Relaxed structures: VCuCd2

In VCuCd2, every Cu atom was replaced by Co, Zn or Ag. Each began in the structure of VCuCd2, and the atoms and the lattice relaxed within its symmetry.

VCuCd2 (P4/mmm), spin-polarized, relaxed in r2SCAN (VASP):
{"group": "P4/mmm", "cell": {"a": 4.135, "c": 4.031}, "sites": [["Cd", "2e", 0, 0.5, 0.5], ["Cu", "1c", 0.5, 0.5, 0], ["V", "1a", 0, 0, 0]]}

VCuCd2 (P4/mmm), spin-polarized, relaxed in PBEsol (VASP):
{"group": "P4/mmm", "cell": {"a": 4.086, "c": 3.968}, "sites": [["Cd", "2e", 0, 0.5, 0.5], ["Cu", "1c", 0.5, 0.5, 0], ["V", "1a", 0, 0, 0]]}

VCuCd2 (P4/mmm), spin-polarized, relaxed in LDA (GPAW):
{"group": "P4/mmm", "cell": {"a": 4.002, "c": 3.9}, "sites": [["Cd", "2e", 0, 0.5, 0.5], ["Cu", "1c", 0.5, 0.5, 0], ["V", "1a", 0, 0, 0]]}

VCuCd2 (P4/mmm), spin-polarized, relaxed in LAK (VASP):
{"group": "P4/mmm", "cell": {"a": 4.251, "c": 4.094}, "sites": [["Cd", "2e", 0, 0.5, 0.5], ["Cu", "1c", 0.5, 0.5, 0], ["V", "1a", 0, 0, 0]]}

VCuCd2 (P4/mmm), spin-polarized, relaxed in TM (VASP):
{"group": "P4/mmm", "cell": {"a": 4.089, "c": 3.972}, "sites": [["Cd", "2e", 0, 0.5, 0.5], ["Cu", "1c", 0.5, 0.5, 0], ["V", "1a", 0, 0, 0]]}

VCoCd2 (P4/mmm), spin-polarized, unstable to distortion according to a learned potential, relaxed in PBEsol (VASP):
{"group": "P4/mmm", "cell": {"a": 3.922, "c": 4.136}, "sites": [["Cd", "2e", 0, 0.5, 0.5], ["Co", "1c", 0.5, 0.5, 0], ["V", "1a", 0, 0, 0]]}

VZnCd2 (P4/mmm), relaxed in PBEsol (VASP):
{"group": "P4/mmm", "cell": {"a": 4.031, "c": 4.079}, "sites": [["Cd", "2e", 0, 0.5, 0.5], ["V", "1a", 0, 0, 0], ["Zn", "1c", 0.5, 0.5, 0]]}

VAgCd2 (P4/mmm), spin-polarized, relaxed in PBEsol (VASP):
{"group": "P4/mmm", "cell": {"a": 4.216, "c": 4.048}, "sites": [["Ag", "1c", 0.5, 0.5, 0], ["Cd", "2e", 0, 0.5, 0.5], ["V", "1a", 0, 0, 0]]}

VAgCd2 (P4/mmm), spin-polarized, relaxed in LDA (GPAW):
{"group": "P4/mmm", "cell": {"a": 4.146, "c": 3.961}, "sites": [["Ag", "1c", 0.5, 0.5, 0], ["Cd", "2e", 0, 0.5, 0.5], ["V", "1a", 0, 0, 0]]}

VAgCd2 (P4/mmm), spin-polarized, relaxed in LAK (VASP):
{"group": "P4/mmm", "cell": {"a": 4.409, "c": 4.183}, "sites": [["Ag", "1c", 0.5, 0.5, 0], ["Cd", "2e", 0, 0.5, 0.5], ["V", "1a", 0, 0, 0]]}

VAgCd2 (P4/mmm), spin-polarized, relaxed in TM (VASP):
{"group": "P4/mmm", "cell": {"a": 4.238, "c": 4.029}, "sites": [["Ag", "1c", 0.5, 0.5, 0], ["Cd", "2e", 0, 0.5, 0.5], ["V", "1a", 0, 0, 0]]}

VAgCd2 (P4/mmm), held on the lattice of VCuCd2, spin-polarized, relaxed in r2SCAN (VASP):
{"group": "P4/mmm", "cell": {"a": 4.135, "c": 4.032}, "sites": [["Ag", "1c", 0.5, 0.5, 0], ["Cd", "2e", 0, 0.5, 0.5], ["V", "1a", 0, 0, 0]]}

VAgCd2 (P4/mmm), held on the lattice of VCuCd2, spin-polarized, relaxed in PBEsol (VASP):
{"group": "P4/mmm", "cell": {"a": 4.086, "c": 3.968}, "sites": [["Ag", "1c", 0.5, 0.5, 0], ["Cd", "2e", 0, 0.5, 0.5], ["V", "1a", 0, 0, 0]]}
